Relaxed structures: Ni4ZnO5

The outermost plane of Ni on both faces of a (001) film of Ni4ZnO5 was replaced by Mn, Fe or Co. The film has 10 atoms in its cell. They relaxed, at the in-plane lattice that an earlier step gave it.

A (001) film of Ni4ZnO5, about 7 Å thick ({110} on the underlying cubic axes), spin-polarized, not the ground state, relaxed in PBEsol:
10
Lattice="4.1819 0 0 0 2.934 0 0 0 18.8918" pbc="T T F"
Ni 2.091 1.467 6.59
O 0 1.467 6.684
Ni 0 0 7.923
O 2.091 0 7.947
O 0 1.467 9.446
Zn 2.091 1.467 9.446
O 2.091 0 10.944
Ni 0 0 10.969
O 0 1.467 12.208
Ni 2.091 1.467 12.302

A (001) film of Ni4ZnO5, about 7 Å thick ({110} on the underlying cubic axes), with Mn for the outermost Ni, spin-polarized, relaxed in PBEsol:
10
Lattice="4.1819 0 0 0 2.934 0 0 0 18.7121" pbc="T T F"
O 0 1.467 6.399
Mn 2.091 1.467 6.382
Ni 0 0 7.777
O 2.091 0 7.837
O 0 1.467 9.356
Zn 2.091 1.467 9.356
Ni 0 0 10.935
O 2.091 0 10.875
O 0 1.467 12.313
Mn 2.091 1.467 12.33

A (001) film of Ni4ZnO5, about 7 Å thick ({110} on the underlying cubic axes), with Fe for the outermost Ni, spin-polarized, relaxed in PBEsol:
10
Lattice="4.1819 0 0 0 2.934 0 0 0 18.7121" pbc="T T F"
O 0 1.467 6.348
Fe 2.091 1.467 6.44
Ni 0 0 7.731
O 2.091 0 7.86
O 0 1.467 9.356
Zn 2.091 1.467 9.356
O 2.091 0 10.852
Ni 0 0 10.981
Fe 2.091 1.467 12.272
O 0 1.467 12.364

A (001) film of Ni4ZnO5, about 7 Å thick ({110} on the underlying cubic axes), with Co for the outermost Ni, spin-polarized, relaxed in PBEsol:
10
Lattice="4.1819 0 0 0 2.934 0 0 0 18.7121" pbc="T T F"
O 0 1.467 6.534
Co 2.091 1.467 6.494
Ni 0 0 7.81
O 2.091 0 7.86
O 0 1.467 9.356
Zn 2.091 1.467 9.356
Ni 0 0 10.902
O 2.091 0 10.852
O 0 1.467 12.178
Co 2.091 1.467 12.218
